Tetragonal Y2Sc4GaN7 from first principles

This crystal was derived from Y2Sc4InN7 (I4mm; itself made from ScN by substitution) by replacing In by Ga.

Method
The geometry is from PBEsol (VASP, 520 eV cutoff) under symmetry constraints. Single-point runs followed with r2SCAN (VASP). Values from the machine-learned potential PET-OMAD-S+D3(BJ) follow a separate relaxation.

Computing times, on virtual CPUs of a shared server
Method | k-points | One run
PBEsol (VASP) | 8×8×8 | 4.5 min on 2 CPUs
r2SCAN (VASP) | 8×8×8 | 6.3 min on 4 CPUs
PET-OMAD-S+D3(BJ) | n/a | under 1 s on 1 CPU
One run is the wall time to compute the 14-atom cell from scratch, at fixed geometry with those k-points, plus any analysis of its bands, orbitals and charges, which differs between methods.

A machine-learned potential finds that this structure, once disturbed, distorts and gains at least 12 meV per atom.

Properties
Method | Band gap (eV) | Formation energy (eV/atom) | Volume per atom (Å³)
PBEsol | 0.12 | −1.666 | 12.04
PET-OMAD-S+D3(BJ) | n/a | −1.796 | 11.69
r2SCAN | 0.58 | n/a | n/a

The PBEsol gap is so narrow that the bands may be crossed or inverted.

Stability
At 0 K, PET-OMAD-S+D3(BJ) finds it unstable, with imaginary vibration at the zone centre (down to 154i cm⁻¹).

Structure
{"space_group": "I4mm (No. 107)", "abc_angstrom": [3.234, 3.234, 32.226], "angles": [90, 90, 90], "sites": [["N", "2a", 0, 0, 0.9303], ["N", "2a", 0, 0, 0.3617], ["N", "2a", 0, 0, 0.7908], ["N", "2a", 0, 0, 0.2128], ["N", "2a", 0, 0, 0.6452], ["N", "2a", 0, 0, 0.0748], ["N", "2a", 0, 0, 0.4963], ["Sc", "2a", 0, 0, 0.4284], ["Sc", "2a", 0, 0, 0.8593], ["Sc", "2a", 0, 0, 0.7106], ["Sc", "2a", 0, 0, 0.1427], ["Y", "2a", 0, 0, 0.286], ["Y", "2a", 0, 0, 0.5679], ["Ga", "2a", 0, 0, 0.9929]]}